Relaxed structures: SrTiO3

The amount of Sc in SrTiO3 was varied, by putting it in place of one Ti atom in cells of 40 and 20 atoms. In each cell the atoms and the lattice relaxed.

Sc substituting for Ti in SrTiO3 (P4mm), 12.5% Sc, relaxed in LDA (Quantum ESPRESSO) (doubtful: the cells may differ in a second way, such as a distortion that only some of them made, so their differences needn't come from the stated change):
40
Lattice="-0.0005 0 7.7795 7.7448 0.0001 3.8892 -0.0002 7.7457 3.8897" pbc="T T T"
Sc 1.942 1.931 2.086
O 5.807 1.936 4.032
Sr 0.013 3.876 4.041
Sr 3.889 3.879 4.037
O 1.928 5.807 4.031
Sr 0.005 7.733 4.02
O 1.928 1.935 4.093
O 3.87 1.789 5.976
Ti 1.948 1.931 5.976
Ti 5.82 1.939 5.976
O 7.665 2.132 5.977
O 2.07 3.873 5.977
O 5.623 3.883 5.976
Ti 1.961 5.814 5.976
Ti 5.835 5.802 5.976
O 3.868 5.957 5.975
O 1.727 7.663 5.976
O 1.927 1.934 7.859
O 5.806 1.935 7.92
Sr 0.013 3.876 7.911
Sr 3.889 3.879 7.914
O 1.928 5.808 7.921
O 5.797 5.807 7.921
Sr 0.004 7.734 7.931
Sr 3.903 7.737 7.927
O 3.953 1.74 9.866
Ti 5.815 1.933 9.866
O 7.739 2.079 9.864
O 2.119 3.949 9.865
O 5.652 3.874 9.865
O 7.725 5.631 9.865
Ti 1.968 5.808 9.866
Ti 5.835 5.803 9.866
O 3.878 5.985 9.866
O 1.78 7.741 9.865
O 5.95 7.743 9.865
O 5.798 5.807 11.81
Sr 3.903 7.737 11.803
O 7.736 5.657 13.755
O 5.977 7.73 13.755

Sc substituting for Ti in SrTiO3 (P4mm), 25% Sc, spin-polarized, relaxed in LDA (Quantum ESPRESSO):
{"group": "I4mm", "cell": {"a": 7.803, "c": 7.809}, "sites": [["O", "2a", 0, 0, 0.2596], ["O", "2a", 0, 0, 0.7771], ["O", "4b", 0, 0.5, 0.2681], ["O", "8d", 0, 0.25, 0.0183], ["O", "8d", 0, 0.2588, 0.5158], ["Sc", "2a", 0, 0, 0.5191], ["Sr", "8c", 0.2498, 0.2498, 0.2715], ["Ti", "2a", 0, 0, 0.0194], ["Ti", "4b", 0, 0.5, 0.0234]]}
